Relaxed structures: Al2B4N5P

In Al2B4N5P, every P atom was replaced by As or Sb. Each began in the structure of Al2B4N5P, and the atoms and the lattice relaxed within its symmetry.

Al2B4N5P (Cm), unstable to distortion according to a learned potential, relaxed in rVV10:
{"group": "Cm", "cell": {"a": 14.642, "b": 2.591, "c": 8.465, "beta": 112.25}, "sites": [["Al", "2a", 0.3898, 0.5, 0.7879], ["Al", "2a", 0.4731, 0, 0.3691], ["B", "2a", 0.0558, 0.5, 0.7468], ["B", "2a", 0.1278, 0, 0.1938], ["B", "2a", 0.2054, 0, 0.7405], ["B", "2a", 0.2872, 0.5, 0.2856], ["N", "2a", 0.0062, 0, 0.7473], ["N", "2a", 0.1541, 0.5, 0.7408], ["N", "2a", 0.1777, 0.5, 0.223], ["N", "2a", 0.302, 0, 0.7384], ["N", "2a", 0.3371, 0, 0.3118], ["P", "2a", 0.484, 0.5, 0.1151]]}
